Ir2Co3 (I4/mmm)

Ir2Co3 was modelled from Rh2Ni3 (I4/mmm) by replacing Rh by Ir, then replacing Ni by Co.

Structure relaxed by PBEsol in the program VASP. Also run on that structure: r2SCAN (VASP) and MGGAC (VASP). Relaxed separately: the machine-learned potential PET-OMat-S.

Computing times, on virtual CPUs of a shared Intel Xeon server
Method | k-points | One run
PBEsol (VASP) | 13×13×13 | not given
r2SCAN (VASP) | 13×13×13 | not given
MGGAC (VASP) | 13×13×13 | not given
PET-OMat-S | n/a | under 1 s on 1 CPU
PBEsol+DMFT (w2dynamics) | 16×16×16 | 12 min on 8 CPUs
One run is the wall time to compute the 5-atom cell from scratch, at fixed geometry with those k-points, plus any analysis of its bands, orbitals and charges, which differs between methods. DMFT's k-points and times are for primitive cells, which can have fewer atoms, and one run covers its bands and all the iterations of its loop.

MGGAC is a meta-GGA whose exchange comes from a model hole and depends on the kinetic energy density alone. The density of states is a broadened average over interpolated bands, and can be 20% or more from the value at the Fermi level itself. Bulk Ir2Co3 (Ir2Co3) was computed with parallel spins. At its relaxed geometry under PBEsol, the lower of two antiparallel starts ends within 15 meV per magnetic atom, so the true order is left open.

The crystal is tetragonal (I4/mmm). Its primitive cell in POSCAR format:
Ir2Co3
1.0
0 -2.6042 0
-2.6042 0 0
1.3021 -1.3021 -8.7398
Co Ir
3 2
Direct
0 0 0
0.2043 0.7957 0.5914
0.7957 0.2043 0.4086
0.3984 0.6016 0.2031
0.6016 0.3984 0.7969

At 0 K, PET-OMat-S finds no imaginary vibration in a supercell of 80 atoms. In PBEsol it is unstable against its elements.

Property | Method and value
Formation energy (eV/atom) | PBEsol gives 0.047, PET-OMat-S gives 0.051
Spin moment per atom (μB) | PBEsol gives 0.67, r2SCAN gives 1.29, MGGAC gives 1.46
Volume per atom (Å³) | PBEsol gives 11.85, PET-OMat-S gives 12.35
Bulk modulus (GPa) | PET-OMat-S gives 195
Density of states within 0.4 eV of E_F (states/eV per atom) | PBEsol gives 1.34, r2SCAN gives 1.17, MGGAC gives 0.92

It has no band gap in PBEsol, and the states at the Fermi level are mainly Co d and Ir d. Dynamical mean-field theory (PBEsol+DMFT in w2dynamics; U = 7.3 eV and J = 0.88 eV on Co d) describes the paramagnet at 600 K. Such results depend on U and J. The paramagnet is a Fermi liquid. It has a mass enhancement of 1.8 and no large unscreened d moment.